Relaxed structures: Ag4HgGe2S7

In Ag4HgGe2S7, one Ge atom in 4 (site 1 of 2) was replaced by Si or Ga. All runs used one cell of 28 atoms, in which the atoms and the lattice relaxed.

Ag4HgGe2S7 (Cc), relaxed in r2SCAN (our DFT code):
{"group": "Cc", "cell": {"a": 17.628, "b": 6.815, "c": 10.585, "beta": 92.83}, "sites": [["Ag", "4a", 0.0631, 0.2803, 0.3527], ["Ag", "4a", 0.2135, 0.313, 0.0595], ["Ag", "4a", 0.2763, 0.1716, 0.444], ["Ag", "4a", 0.499, 0.3933, 0.488], ["Ge", "4a", 0.1375, 0.1791, 0.6999], ["Ge", "4a", 0.3477, 0.3294, 0.7725], ["Hg", "4a", 0.4282, 0.1648, 0.1745], ["S", "4a", 0.0486, 0.3301, 0.8096], ["S", "4a", 0.1064, 0.1254, 0.1562], ["S", "4a", 0.1627, 0.3388, 0.5283], ["S", "4a", 0.2429, 0.1702, 0.8435], ["S", "4a", 0.3136, 0.3591, 0.2403], ["S", "4a", 0.3892, 0.1856, 0.6003], ["S", "4a", 0.4331, 0.2882, 0.9301]]}

Ag4HgGe2S7 (Cc), relaxed in r2SCAN+SOC (our DFT code):
{"group": "Cc", "cell": {"a": 17.615, "b": 6.808, "c": 10.58, "beta": 92.85}, "sites": [["Ag", "4a", 0.0631, 0.2807, 0.3528], ["Ag", "4a", 0.2135, 0.3133, 0.0598], ["Ag", "4a", 0.2767, 0.171, 0.444], ["Ag", "4a", 0.499, 0.3919, 0.488], ["Ge", "4a", 0.1373, 0.1791, 0.6997], ["Ge", "4a", 0.3477, 0.3291, 0.7728], ["Hg", "4a", 0.428, 0.1657, 0.1739], ["S", "4a", 0.048, 0.3304, 0.8088], ["S", "4a", 0.1064, 0.1259, 0.1563], ["S", "4a", 0.1629, 0.3384, 0.5281], ["S", "4a", 0.2427, 0.1706, 0.8437], ["S", "4a", 0.3139, 0.3587, 0.2402], ["S", "4a", 0.3893, 0.1844, 0.6008], ["S", "4a", 0.4333, 0.2889, 0.9305]]}

Ag4HgGe2S7 (Cc), relaxed in HSE06 (our DFT code):
{"group": "Cc", "cell": {"a": 17.642, "b": 6.901, "c": 10.625, "beta": 93.42}, "sites": [["Ag", "4a", 0.0642, 0.3003, 0.347], ["Ag", "4a", 0.2114, 0.3215, 0.0642], ["Ag", "4a", 0.2763, 0.1748, 0.4403], ["Ag", "4a", 0.4974, 0.379, 0.4926], ["Ge", "4a", 0.1376, 0.1778, 0.7008], ["Ge", "4a", 0.3473, 0.3263, 0.7754], ["Hg", "4a", 0.427, 0.1725, 0.1625], ["S", "4a", 0.0464, 0.3237, 0.8044], ["S", "4a", 0.1077, 0.1237, 0.1586], ["S", "4a", 0.1631, 0.3341, 0.5303], ["S", "4a", 0.2428, 0.1739, 0.8468], ["S", "4a", 0.316, 0.3649, 0.2417], ["S", "4a", 0.3875, 0.1804, 0.6055], ["S", "4a", 0.437, 0.2968, 0.9293]]}

Ag4HgGe2S7 (Cc), relaxed in LDA (CP2K):
{"group": "Cc", "cell": {"a": 17.365, "b": 6.641, "c": 10.286, "beta": 92.34}, "sites": [["Ag", "4a", 0.0628, 0.2789, 0.3549], ["Ag", "4a", 0.213, 0.3146, 0.06], ["Ag", "4a", 0.2776, 0.1697, 0.4459], ["Ag", "4a", 0.4982, 0.3943, 0.4876], ["Ge", "4a", 0.1374, 0.1776, 0.701], ["Ge", "4a", 0.3477, 0.3318, 0.7705], ["Hg", "4a", 0.429, 0.1651, 0.1763], ["S", "4a", 0.0484, 0.3352, 0.8141], ["S", "4a", 0.1049, 0.131, 0.154], ["S", "4a", 0.1636, 0.3389, 0.5247], ["S", "4a", 0.2433, 0.1666, 0.8461], ["S", "4a", 0.3113, 0.3521, 0.2393], ["S", "4a", 0.391, 0.1871, 0.5944], ["S", "4a", 0.4336, 0.2864, 0.9305]]}

Si substituting for Ge (site 1 of 2) in Ag4HgGe2S7 (Cc), 1 in 4, relaxed in r2SCAN (our DFT code):
28
Lattice="0.0002 -6.7857 -0.0043 -8.7639 -3.3926 -0.0234 0.5399 -0.0064 -10.5654" pbc="T T T"
Ag -8.21 -9.491 -10.442
Ag -4.294 -7.916 -9.988
S -7.061 -4.873 -9.835
Ag -0.651 -1.884 -9.005
S -3.747 -5.623 -8.855
S -0.482 -4.58 -8.533
Ge -5.668 -4.544 -8.156
S -5.119 -2.411 -7.842
Si -2.033 -5.562 -7.412
Hg -7.188 -7.891 -7.141
S -1.528 -0.766 -6.962
S -6.502 -5.521 -6.342
Ag -3.444 -2.097 -5.949
S -2.551 -4.492 -5.692
Ag -8.494 -4.108 -5.186
Ag -4.57 -5.628 -4.71
S -7.368 -8.728 -4.552
Ag -0.974 -4.899 -3.761
S -4.063 -7.953 -3.65
S -0.685 -2.256 -3.297
Ge -5.946 -9.032 -2.893
S -5.351 -4.366 -2.554
Ge -2.296 -1.231 -2.121
Hg -7.408 -5.699 -1.889
S -1.766 -5.945 -1.658
S -6.754 -8.059 -1.063
Ag -3.714 -4.705 -0.615
S -2.824 -2.325 -0.312

Si substituting for Ge (site 1 of 2) in Ag4HgGe2S7 (Cc), 1 in 4, relaxed in PBEsol (our DFT code):
28
Lattice="0.0017 -6.7192 -0.0052 -8.7092 -3.3574 -0.0339 0.5241 -0.0081 -10.3632" pbc="T T T"
Ag -8.155 -9.36 -10.271
Ag -4.293 -7.831 -9.816
S -7.091 -4.794 -9.662
Ag -0.666 -1.92 -8.827
S -3.732 -5.591 -8.741
S -0.461 -4.527 -8.389
Ge -5.638 -4.495 -8.007
S -5.067 -2.357 -7.7
Si -2.023 -5.528 -7.285
Hg -7.145 -7.846 -6.979
S -1.513 -0.801 -6.818
S -6.489 -5.476 -6.192
Ag -3.409 -2.115 -5.859
S -2.563 -4.462 -5.555
Ag -8.427 -4.102 -5.116
Ag -4.568 -5.578 -4.635
S -7.383 -8.671 -4.481
Ag -0.97 -4.797 -3.685
S -4.042 -7.857 -3.644
S -0.651 -2.243 -3.254
Ge -5.907 -8.948 -2.843
S -5.29 -4.353 -2.507
Ge -2.279 -1.2 -2.099
Hg -7.362 -5.609 -1.816
S -1.742 -5.843 -1.618
S -6.732 -7.971 -1.011
Ag -3.667 -4.623 -0.623
S -2.829 -2.289 -0.276

Si substituting for Ge (site 1 of 2) in Ag4HgGe2S7 (Cc), 1 in 4, relaxed in r2SCAN+SOC (our DFT code):
28
Lattice="0.0004 -6.7799 -0.0042 -8.7597 -3.3895 -0.0211 0.5425 -0.0064 -10.5588" pbc="T T T"
Ag -8.206 -9.475 -10.431
Ag -4.295 -7.904 -9.981
S -7.056 -4.864 -9.834
Ag -0.645 -1.884 -9.001
S -3.74 -5.616 -8.849
S -0.473 -4.573 -8.518
Ge -5.665 -4.542 -8.152
S -5.118 -2.407 -7.835
Si -2.028 -5.557 -7.403
Hg -7.177 -7.89 -7.133
S -1.525 -0.768 -6.958
S -6.501 -5.524 -6.341
Ag -3.44 -2.097 -5.947
S -2.553 -4.491 -5.683
Ag -8.491 -4.113 -5.178
Ag -4.573 -5.628 -4.707
S -7.364 -8.725 -4.555
Ag -0.968 -4.894 -3.76
S -4.057 -7.949 -3.648
S -0.676 -2.256 -3.285
Ge -5.944 -9.022 -2.893
S -5.351 -4.364 -2.55
Ge -2.292 -1.23 -2.116
Hg -7.397 -5.689 -1.885
S -1.764 -5.937 -1.657
S -6.754 -8.045 -1.066
Ag -3.711 -4.699 -0.615
S -2.827 -2.32 -0.306

Si substituting for Ge (site 1 of 2) in Ag4HgGe2S7 (Cc), 1 in 4, relaxed in HSE06 (our DFT code):
28
Lattice="-0.0007 -6.875 -0.0036 -8.7748 -3.4384 0.0258 0.5996 -0.0055 -10.5984" pbc="T T T"
Ag -8.149 -9.518 -10.463
Ag -4.258 -8.06 -9.947
S -7.082 -4.871 -9.821
Ag -0.618 -2.036 -8.964
S -3.699 -5.676 -8.9
S -0.409 -4.672 -8.498
Ge -5.618 -4.632 -8.179
S -5.117 -2.492 -7.843
Si -2 -5.643 -7.426
Hg -7.14 -8.064 -7.005
S -1.511 -0.764 -6.997
S -6.447 -5.64 -6.385
Ag -3.361 -2.188 -5.993
S -2.535 -4.59 -5.704
Ag -8.445 -4.265 -5.203
Ag -4.561 -5.682 -4.664
S -7.419 -8.909 -4.52
S -4.046 -8.081 -3.672
Ag -0.966 -4.825 -3.708
S -0.633 -2.239 -3.244
Ge -5.93 -9.129 -2.899
S -5.381 -4.381 -2.547
Ge -2.289 -1.232 -2.124
S -1.782 -6.029 -1.68
Hg -7.385 -5.716 -1.727
S -6.732 -8.131 -1.085
Ag -3.669 -4.692 -0.643
S -2.831 -2.312 -0.313

Si substituting for Ge (site 1 of 2) in Ag4HgGe2S7 (Cc), 1 in 4, relaxed in LDA (CP2K):
28
Lattice="0.0025 -6.6062 -0.0064 -8.6428 -3.2999 -0.0629 0.4856 -0.01 -10.266" pbc="T T T"
Ag -8.128 -9.244 -10.186
Ag -4.295 -7.689 -9.767
S -7.02 -4.76 -9.595
Ag -0.677 -1.838 -8.777
S -3.742 -5.502 -8.643
S -0.506 -4.431 -8.341
Ge -5.629 -4.407 -7.935
S -5.038 -2.298 -7.644
Si -2.035 -5.429 -7.218
Hg -7.12 -7.686 -7.007
S -1.514 -0.795 -6.748
S -6.478 -5.363 -6.135
Ag -3.418 -2.057 -5.802
S -2.557 -4.373 -5.495
Ag -8.388 -3.978 -5.076
Ag -4.558 -5.488 -4.622
S -7.28 -8.476 -4.468
Ag -0.947 -4.783 -3.682
S -4.027 -7.719 -3.593
S -0.686 -2.228 -3.254
Ge -5.875 -8.807 -2.817
S -5.25 -4.297 -2.493
Ge -2.272 -1.191 -2.083
Hg -7.332 -5.533 -1.885
S -1.721 -5.752 -1.6
S -6.702 -7.85 -1.004
Ag -3.657 -4.582 -0.62
S -2.805 -2.27 -0.28

Ga substituting for Ge (site 1 of 2) in Ag4HgGe2S7 (Cc), 1 in 4, relaxed in r2SCAN (our DFT code):
28
Lattice="-0.0095 -6.8223 0.0192 -8.8205 -3.4234 -0.0137 0.541 0.03 -10.5683" pbc="T T T"
Ag -8.244 -9.318 -10.543
Ag -4.399 -8.049 -9.904
S -7.28 -4.709 -9.784
S -3.873 -5.663 -9.002
Ag -0.707 -2.102 -8.908
S -0.385 -4.597 -8.548
Ge -5.703 -4.599 -8.208
S -5.108 -2.485 -7.798
Ga -2.095 -5.624 -7.428
Hg -7.2 -8 -7.125
S -1.513 -0.911 -6.924
S -6.5 -5.596 -6.381
Ag -3.372 -2.207 -5.907
S -2.613 -4.545 -5.554
Ag -8.497 -4.209 -5.252
Ag -4.655 -5.621 -4.652
S -7.452 -8.831 -4.541
S -4.101 -7.975 -3.654
Ag -0.944 -4.782 -3.73
S -0.626 -2.198 -3.224
Ge -5.997 -9.046 -2.894
S -5.423 -4.345 -2.534
Ge -2.309 -1.184 -2.139
S -1.809 -5.913 -1.683
Hg -7.486 -5.592 -1.662
S -6.784 -8.048 -1.069
Ag -3.725 -4.615 -0.633
S -2.837 -2.258 -0.312

Ga substituting for Ge (site 1 of 2) in Ag4HgGe2S7 (Cc), 1 in 4, relaxed in PBEsol (our DFT code):
28
Lattice="-0.0051 -6.7665 0.004 -8.7623 -3.3898 -0.0296 0.5271 0.0065 -10.3636" pbc="T T T"
Ag -8.181 -9.246 -10.387
Ag -4.384 -7.968 -9.746
S -7.289 -4.661 -9.613
S -3.847 -5.64 -8.886
Ag -0.704 -2.136 -8.747
S -0.346 -4.576 -8.414
Ge -5.669 -4.567 -8.062
S -5.073 -2.442 -7.662
Ga -2.066 -5.606 -7.309
Hg -7.167 -7.966 -6.935
S -1.505 -0.956 -6.791
S -6.468 -5.572 -6.225
Ag -3.372 -2.23 -5.832
S -2.6 -4.521 -5.436
Ag -8.421 -4.253 -5.205
Ag -4.615 -5.602 -4.585
S -7.501 -8.827 -4.476
S -4.075 -7.902 -3.671
Ag -0.947 -4.655 -3.633
S -0.589 -2.18 -3.179
Ge -5.957 -8.981 -2.875
S -5.362 -4.341 -2.508
Ge -2.295 -1.159 -2.11
S -1.791 -5.824 -1.645
Hg -7.414 -5.535 -1.624
S -6.749 -7.978 -1.042
Ag -3.691 -4.54 -0.658
S -2.844 -2.235 -0.272

Ga substituting for Ge (site 1 of 2) in Ag4HgGe2S7 (Cc), 1 in 4, relaxed in r2SCAN+SOC (our DFT code):
28
Lattice="-0.0092 -6.8166 0.0207 -8.8172 -3.42 -0.0101 0.5441 0.0323 -10.558" pbc="T T T"
Ag -8.238 -9.3 -10.527
Ag -4.396 -8.036 -9.892
S -7.275 -4.7 -9.778
S -3.866 -5.653 -8.992
Ag -0.699 -2.102 -8.899
S -0.373 -4.592 -8.528
Ge -5.699 -4.595 -8.201
S -5.108 -2.479 -7.788
Ga -2.088 -5.618 -7.414
Hg -7.187 -7.992 -7.113
S -1.51 -0.912 -6.918
S -6.5 -5.595 -6.375
Ag -3.369 -2.206 -5.902
S -2.614 -4.542 -5.541
Ag -8.495 -4.208 -5.24
Ag -4.656 -5.621 -4.647
S -7.448 -8.823 -4.539
Ag -0.938 -4.776 -3.725
S -4.096 -7.97 -3.647
S -0.617 -2.195 -3.212
Ge -5.995 -9.036 -2.889
S -5.428 -4.344 -2.53
Ge -2.305 -1.182 -2.133
S -1.809 -5.904 -1.679
Hg -7.48 -5.584 -1.653
S -6.783 -8.033 -1.066
Ag -3.727 -4.608 -0.635
S -2.837 -2.255 -0.307

Ga substituting for Ge (site 1 of 2) in Ag4HgGe2S7 (Cc), 1 in 4, relaxed in HSE06 (our DFT code):
28
Lattice="0.0018 -6.8693 0.0117 -8.8329 -3.4323 0.0152 0.5814 0.0175 -10.6198" pbc="T T T"
Ag -8.217 -9.345 -10.544
Ag -4.364 -8.085 -9.938
S -7.248 -4.725 -9.826
S -3.839 -5.68 -9.037
Ag -0.659 -2.152 -8.972
S -0.313 -4.647 -8.537
Ge -5.673 -4.632 -8.248
S -5.114 -2.512 -7.836
Ga -2.05 -5.68 -7.458
Hg -7.149 -8.065 -7.058
S -1.49 -0.936 -6.987
S -6.467 -5.637 -6.427
Ag -3.335 -2.256 -5.957
S -2.576 -4.594 -5.586
Ag -8.498 -4.284 -5.26
Ag -4.641 -5.617 -4.656
S -7.468 -8.913 -4.539
S -4.081 -8.041 -3.671
Ag -0.942 -4.773 -3.72
S -0.614 -2.195 -3.191
Ge -5.981 -9.093 -2.912
S -5.449 -4.349 -2.538
Ge -2.315 -1.19 -2.137
S -1.803 -5.968 -1.692
Hg -7.463 -5.625 -1.613
S -6.773 -8.083 -1.098
Ag -3.706 -4.636 -0.651
S -2.861 -2.259 -0.316

Ga substituting for Ge (site 1 of 2) in Ag4HgGe2S7 (Cc), 1 in 4, relaxed in LDA (CP2K):
28
Lattice="-0.008 -6.6793 0.0066 -8.697 -3.3499 -0.0437 0.5042 0.0107 -10.2679" pbc="T T T"
Ag -4.378 -7.87 -9.675
S -7.243 -4.623 -9.522
S -3.84 -5.576 -8.805
Ag -0.716 -2.104 -8.668
S -0.362 -4.523 -8.356
Ge -5.641 -4.512 -7.992
S -5.034 -2.413 -7.603
Ga -2.07 -5.536 -7.247
Hg -7.126 -7.868 -6.906
S -1.506 -0.954 -6.713
S -6.439 -5.497 -6.173
Ag -3.381 -2.195 -5.77
S -2.583 -4.46 -5.379
Ag -8.363 -4.173 -5.162
Ag -4.599 -5.524 -4.558
S -7.433 -8.686 -4.442
S -4.055 -7.789 -3.627
Ag -0.94 -4.609 -3.597
S -0.599 -2.152 -3.163
Ge -5.919 -8.859 -2.851
S -5.322 -4.283 -2.498
Ge -2.28 -1.143 -2.092
S -1.787 -5.748 -1.619
Hg -7.374 -5.449 -1.634
S -6.711 -7.874 -1.038
Ag -3.687 -4.483 -0.655
S -2.815 -2.209 -0.273
Ag -8.632 -9.162 -0.052
